Relaxed structures: Ir2AgCu3Al2

Biaxial strain was applied to Ir2AgCu3Al2 in the (0001) plane. Positive strain is tensile. The atoms and the rest of the lattice relaxed, so that the only stress is the imposed one.

Ir2AgCu3Al2 (R3m), relaxed in r2SCAN (VASP):
{"group": "R3m", "cell": {"a": 4.246, "c": 20.519}, "sites": [["Ag", "3a", 0, 0, 0.6235], ["Al", "3a", 0, 0, 0.0021], ["Al", "3a", 0, 0, 0.4972], ["Cu", "3a", 0, 0, 0.2531], ["Cu", "3a", 0, 0, 0.3779], ["Cu", "3a", 0, 0, 0.7477], ["Ir", "3a", 0, 0, 0.1239], ["Ir", "3a", 0, 0, 0.8747]]}

Ir2AgCu3Al2 (R3m), relaxed in PBEsol (GPAW):
{"group": "R3m", "cell": {"a": 4.235, "c": 20.489}, "sites": [["Ag", "3a", 0, 0, 0.6232], ["Al", "3a", 0, 0, 0.0021], ["Al", "3a", 0, 0, 0.4972], ["Cu", "3a", 0, 0, 0.2532], ["Cu", "3a", 0, 0, 0.3779], ["Cu", "3a", 0, 0, 0.7476], ["Ir", "3a", 0, 0, 0.1246], ["Ir", "3a", 0, 0, 0.8742]]}

Ir2AgCu3Al2 (R3m), -2% biaxial strain in the (0001) plane, relaxed in r2SCAN (VASP):
{"group": "R3m", "cell": {"a": 4.161, "c": 20.811}, "sites": [["Ag", "3a", 0, 0, 0.6238], ["Al", "3a", 0, 0, 0.0028], ["Al", "3a", 0, 0, 0.4974], ["Cu", "3a", 0, 0, 0.253], ["Cu", "3a", 0, 0, 0.3781], ["Cu", "3a", 0, 0, 0.7468], ["Ir", "3a", 0, 0, 0.1238], ["Ir", "3a", 0, 0, 0.8742]]}

Ir2AgCu3Al2 (R3m), -2% biaxial strain in the (0001) plane, relaxed in PBEsol (GPAW):
{"group": "R3m", "cell": {"a": 4.151, "c": 20.784}, "sites": [["Ag", "3a", 0, 0, 0.6235], ["Al", "3a", 0, 0, 0.0028], ["Al", "3a", 0, 0, 0.4975], ["Cu", "3a", 0, 0, 0.253], ["Cu", "3a", 0, 0, 0.3783], ["Cu", "3a", 0, 0, 0.7468], ["Ir", "3a", 0, 0, 0.1244], ["Ir", "3a", 0, 0, 0.8738]]}

Ir2AgCu3Al2 (R3m), -1% biaxial strain in the (0001) plane, relaxed in r2SCAN (VASP):
{"group": "R3m", "cell": {"a": 4.203, "c": 20.653}, "sites": [["Ag", "3a", 0, 0, 0.3763], ["Al", "3a", 0, 0, 0.5027], ["Al", "3a", 0, 0, 0.9976], ["Cu", "3a", 0, 0, 0.2527], ["Cu", "3a", 0, 0, 0.622], ["Cu", "3a", 0, 0, 0.7469], ["Ir", "3a", 0, 0, 0.1256], ["Ir", "3a", 0, 0, 0.8761]]}

Ir2AgCu3Al2 (R3m), -1% biaxial strain in the (0001) plane, relaxed in PBEsol (GPAW):
{"group": "R3m", "cell": {"a": 4.193, "c": 20.625}, "sites": [["Ag", "3a", 0, 0, 0.6233], ["Al", "3a", 0, 0, 0.0024], ["Al", "3a", 0, 0, 0.4974], ["Cu", "3a", 0, 0, 0.2531], ["Cu", "3a", 0, 0, 0.3781], ["Cu", "3a", 0, 0, 0.7472], ["Ir", "3a", 0, 0, 0.1245], ["Ir", "3a", 0, 0, 0.874]]}

Ir2AgCu3Al2 (R3m), +1% biaxial strain in the (0001) plane, relaxed in r2SCAN (VASP):
{"group": "R3m", "cell": {"a": 4.288, "c": 20.403}, "sites": [["Ag", "3a", 0, 0, 0.6233], ["Al", "3a", 0, 0, 0.0018], ["Al", "3a", 0, 0, 0.4971], ["Cu", "3a", 0, 0, 0.2531], ["Cu", "3a", 0, 0, 0.3778], ["Cu", "3a", 0, 0, 0.7481], ["Ir", "3a", 0, 0, 0.1239], ["Ir", "3a", 0, 0, 0.875]]}

Ir2AgCu3Al2 (R3m), +1% biaxial strain in the (0001) plane, relaxed in PBEsol (GPAW):
{"group": "R3m", "cell": {"a": 4.278, "c": 20.372}, "sites": [["Ag", "3a", 0, 0, 0.377], ["Al", "3a", 0, 0, 0.5029], ["Al", "3a", 0, 0, 0.9981], ["Cu", "3a", 0, 0, 0.2521], ["Cu", "3a", 0, 0, 0.6223], ["Cu", "3a", 0, 0, 0.7468], ["Ir", "3a", 0, 0, 0.1255], ["Ir", "3a", 0, 0, 0.8754]]}

Ir2AgCu3Al2 (R3m), +2% biaxial strain in the (0001) plane, relaxed in r2SCAN (VASP):
{"group": "R3m", "cell": {"a": 4.33, "c": 20.301}, "sites": [["Ag", "3a", 0, 0, 0.6232], ["Al", "3a", 0, 0, 0.0016], ["Al", "3a", 0, 0, 0.497], ["Cu", "3a", 0, 0, 0.2531], ["Cu", "3a", 0, 0, 0.3776], ["Cu", "3a", 0, 0, 0.7485], ["Ir", "3a", 0, 0, 0.1238], ["Ir", "3a", 0, 0, 0.8753]]}

Ir2AgCu3Al2 (R3m), +2% biaxial strain in the (0001) plane, relaxed in PBEsol (GPAW):
{"group": "R3m", "cell": {"a": 4.32, "c": 20.271}, "sites": [["Ag", "3a", 0, 0, 0.3772], ["Al", "3a", 0, 0, 0.503], ["Al", "3a", 0, 0, 0.9983], ["Cu", "3a", 0, 0, 0.2518], ["Cu", "3a", 0, 0, 0.6224], ["Cu", "3a", 0, 0, 0.7468], ["Ir", "3a", 0, 0, 0.1252], ["Ir", "3a", 0, 0, 0.8754]]}

Ir2AgCu3Al2 (R3m), +2% biaxial strain in the (0001) plane, other dimensions held, relaxed in r2SCAN (VASP):
{"group": "R3m", "cell": {"a": 4.33, "c": 20.521}, "sites": [["Ag", "3a", 0, 0, 0.6233], ["Al", "3a", 0, 0, 0.0017], ["Al", "3a", 0, 0, 0.4971], ["Cu", "3a", 0, 0, 0.2527], ["Cu", "3a", 0, 0, 0.3779], ["Cu", "3a", 0, 0, 0.7485], ["Ir", "3a", 0, 0, 0.1236], ["Ir", "3a", 0, 0, 0.8752]]}

Ir2AgCu3Al2 (R3m), +2% biaxial strain in the (0001) plane, other dimensions held, relaxed in PBEsol (GPAW):
{"group": "R3m", "cell": {"a": 4.32, "c": 20.489}, "sites": [["Ag", "3a", 0, 0, 0.3771], ["Al", "3a", 0, 0, 0.5028], ["Al", "3a", 0, 0, 0.9982], ["Cu", "3a", 0, 0, 0.2517], ["Cu", "3a", 0, 0, 0.6222], ["Cu", "3a", 0, 0, 0.7472], ["Ir", "3a", 0, 0, 0.1253], ["Ir", "3a", 0, 0, 0.8755]]}
